Relaxed structures: MgRh

Films of MgRh with (110) faces were cut to different thicknesses. Each has the bulk's composition, and bare surfaces. The in-plane lattice was held at the bulk's, and all atoms relaxed.

The (110) surface of MgRh (Pm-3m), 6.5 Å film, relaxed in PBEsol (VASP):
6
Lattice="3.0831 0 0 0 4.3602 0 0 0 17.3608" pbc="T T F"
Mg 0 2.18 6.43
Rh 1.542 0 6.611
Mg 0 0 8.68
Rh 1.542 2.18 8.68
Rh 1.542 0 10.75
Mg 0 2.18 10.931

The (110) surface of MgRh (Pm-3m), 8.7 Å film, relaxed in PBEsol (VASP):
8
Lattice="3.0831 0 0 0 4.3602 0 0 0 19.5412" pbc="T T F"
Mg 0 2.18 6.353
Rh 1.542 0 6.68
Rh 1.542 2.18 8.581
Mg 0 0 8.781
Mg 0 2.18 10.76
Rh 1.542 0 10.96
Rh 1.542 2.18 12.861
Mg 0 0 13.188

The (110) surface of MgRh (Pm-3m), 10.9 Å film, relaxed in PBEsol (VASP):
10
Lattice="3.0831 0 0 0 4.3602 0 0 0 21.7215" pbc="T T F"
Mg 0 2.18 6.402
Rh 1.542 0 6.645
Rh 1.542 2.18 8.635
Mg 0 0 8.734
Rh 1.542 0 10.861
Mg 0 2.18 10.861
Mg 0 0 12.987
Rh 1.542 2.18 13.087
Rh 1.542 0 15.076
Mg 0 2.18 15.319

The (110) surface of MgRh (Pm-3m), 13.1 Å film, relaxed in PBEsol (VASP):
12
Lattice="3.0831 0 0 0 4.3602 0 0 0 23.9019" pbc="T T F"
Mg 0 2.18 6.345
Rh 1.542 0 6.689
Rh 1.542 2.18 8.567
Mg 0 0 8.783
Mg 0 2.18 10.791
Rh 1.542 0 10.936
Rh 1.542 2.18 12.966
Mg 0 0 13.111
Mg 0 2.18 15.119
Rh 1.542 0 15.335
Rh 1.542 2.18 17.213
Mg 0 0 17.557
